CaLa2Se4 (I-42d)

This crystal was derived from CaLa2S4 (I-42d) by replacing S by Se.

Structure relaxed by r2SCAN in our DFT code. Also run on that structure: the hybrid HSE06 (VASP). Relaxed separately: PBEsol (our DFT code) and the machine-learned potential PET-MAD-S 1.6.

Computing times, on virtual CPUs of a shared Intel Xeon (Granite Rapids) server
Method | k-points | One run
r2SCAN (our DFT code) | 5×5×5 | 91 s on 2 CPUs
r2SCAN (VASP) | 5×5×5 | not given
PBEsol (our DFT code) | 5×5×5 | 88 s on 1 CPU
HSE06 (VASP) | 3×3×3 | not given
PET-MAD-S 1.6 | n/a | under 1 s on 1 CPU
One run is the wall time to compute the 14-atom cell from scratch, at fixed geometry with those k-points, plus any analysis of its bands, orbitals and charges, which differs between methods.

Property | Method and value
Band gap (eV) | r2SCAN gives 2.22, HSE06 gives 2.66, PBEsol gives 1.63
Formation energy (eV/atom) | r2SCAN gives −2.328, PBEsol gives −2.053, PET-MAD-S 1.6 gives −2.334
Volume per atom (Å³) | r2SCAN gives 26.57, PBEsol gives 25.25, PET-MAD-S 1.6 gives 26.57
Mean static permittivity | PBEsol gives 20.4
Bulk modulus (GPa) | PBEsol gives 64, PET-MAD-S 1.6 gives 55
Harmonic-mean electron mass (m_e) | r2SCAN gives 0.643, PBEsol gives 0.497
Harmonic-mean hole mass (m_e) | PBEsol gives 0.69

In r2SCAN the gap is nearly direct; the valence edge is mainly Se p; the conduction edge is mainly La d.

At 0 K, PBEsol finds no imaginary vibration at the zone centre.

The crystal is tetragonal (I-42d). Its primitive cell in extended XYZ format, in Å:
14
Lattice="4.5168 -4.5168 -4.5589 -4.5168 4.5168 -4.5589 4.5168 4.5168 4.5589" pbc="T T T"
Se -0.653 1.634 -6.348
Se 1.634 3.864 -4.069
Se 1.634 0.653 -2.77
Se 2.883 0.653 0.49
Se 0.653 6.151 -0.49
Se 3.864 -1.634 -5.049
Se 2.883 3.864 1.789
Se 5.17 2.883 -1.789
Ca 0 0 0
Ca 4.517 0 -2.279
La 5.686 2.258 1.14
La 2.258 3.347 -1.14
La -1.17 2.258 -3.419
La 2.258 1.17 -5.699

Ca has 8 Se at 3.00 to 3.28 Å; La has 8 Se at 3.02 to 3.30 Å.